Relaxed structures: Hf2ZrC3

Films of Hf2ZrC3 were cut with (100) or (110) faces. Each has the bulk's composition, and bare surfaces. Indices refer to the conventional cell of the ordered crystal (I4/mmm). On the cubic axes of the simpler crystal in which Zr and Hf aren't told apart, (100) is of the type {110} and (110) is of the type {100}. The in-plane lattice was held at the bulk's, and all atoms relaxed.

The (100) surface of Hf2ZrC3 (I4/mmm), 9.8 Å film, relaxed in r2SCAN:
36
Lattice="13.9934 0 0 0 3.2982 0 0 0 21.1809" pbc="T T F"
Zr 0 1.649 6.573
C 2.363 1.649 6.585
Hf 4.646 1.649 6.637
C 6.997 1.649 6.557
Hf 9.348 1.649 6.637
C 11.631 1.649 6.585
C 0 0 8.002
C 4.649 0 8.038
Zr 6.997 0 8.049
C 9.345 0 8.038
Hf 2.33 0 8.06
Hf 11.664 0 8.06
Zr 0 1.649 9.815
C 2.345 1.649 9.814
Hf 4.661 1.649 9.831
C 6.997 1.649 9.816
Hf 9.332 1.649 9.831
C 11.648 1.649 9.814
Hf 2.336 0 11.35
Hf 11.658 0 11.35
C 0 0 11.364
C 4.652 0 11.367
Zr 6.997 0 11.365
C 9.342 0 11.367
Zr 0 1.649 13.132
C 2.348 1.649 13.143
Hf 4.667 1.649 13.121
Hf 9.327 1.649 13.121
C 11.646 1.649 13.143
C 6.997 1.649 13.179
Hf 2.351 0 14.543
Hf 11.642 0 14.543
C 0 0 14.624
C 4.634 0 14.596
Zr 6.997 0 14.608
C 9.359 0 14.596

The (100) surface of Hf2ZrC3 (I4/mmm), 9.8 Å film, relaxed in PBEsol:
36
Lattice="13.884 0 0 0 3.2724 0 0 0 21.1809" pbc="T T F"
Zr 0 1.636 6.607
C 2.34 1.636 6.595
C 6.942 1.636 6.567
C 11.544 1.636 6.595
Hf 4.614 1.636 6.665
Hf 9.27 1.636 6.665
C 0 0 8.044
Hf 2.311 0 8.101
C 4.615 0 8.075
Zr 6.942 0 8.093
C 9.269 0 8.075
Hf 11.573 0 8.101
Zr 0 1.636 9.809
C 2.325 1.636 9.8
Hf 4.626 1.636 9.825
C 6.942 1.636 9.799
Hf 9.258 1.636 9.825
C 11.559 1.636 9.8
C 0 0 11.382
Hf 2.316 0 11.356
C 4.617 0 11.381
Zr 6.942 0 11.372
C 9.267 0 11.381
Hf 11.568 0 11.356
Zr 0 1.636 13.088
C 2.327 1.636 13.106
Hf 4.631 1.636 13.08
C 6.942 1.636 13.137
Hf 9.253 1.636 13.08
C 11.557 1.636 13.106
Hf 2.328 0 14.516
Hf 11.556 0 14.516
C 0 0 14.614
C 4.602 0 14.586
Zr 6.942 0 14.573
C 9.282 0 14.586
